Relaxed structures: Nb2GaC

Superlattices of Nb2GaC and Nb2AlC were built with (0001) interfaces. Each has n planes of Ga and then n of Al, and n was varied. Indices refer to the conventional cell of the ordered crystal (P63/mmc). Each stands free: its atoms and lattice relaxed, so the two kinds of layer share one in-plane lattice. The two pure crystals are given unstrained, in the same structure.

Nb4AlGaC2 (P-6m2), 3 + 3 superlattice, relaxed in PBE (GPAW):
{"group": "P-6m2", "cell": {"a": 3.126, "c": 41.333}, "sites": [["Al", "1c", "1/3", "2/3", 0], ["Al", "2i", "2/3", "1/3", 0.1679], ["C", "2g", 0, 0, 0.084], ["C", "2g", 0, 0, 0.2519], ["C", "2g", 0, 0, 0.4173], ["Ga", "1f", "2/3", "1/3", 0.5], ["Ga", "2h", "1/3", "2/3", 0.3346], ["Nb", "2h", "1/3", "2/3", 0.1138], ["Nb", "2h", "1/3", "2/3", 0.2221], ["Nb", "2h", "1/3", "2/3", 0.4469], ["Nb", "2i", "2/3", "1/3", 0.0542], ["Nb", "2i", "2/3", "1/3", 0.2816], ["Nb", "2i", "2/3", "1/3", 0.3877]]}
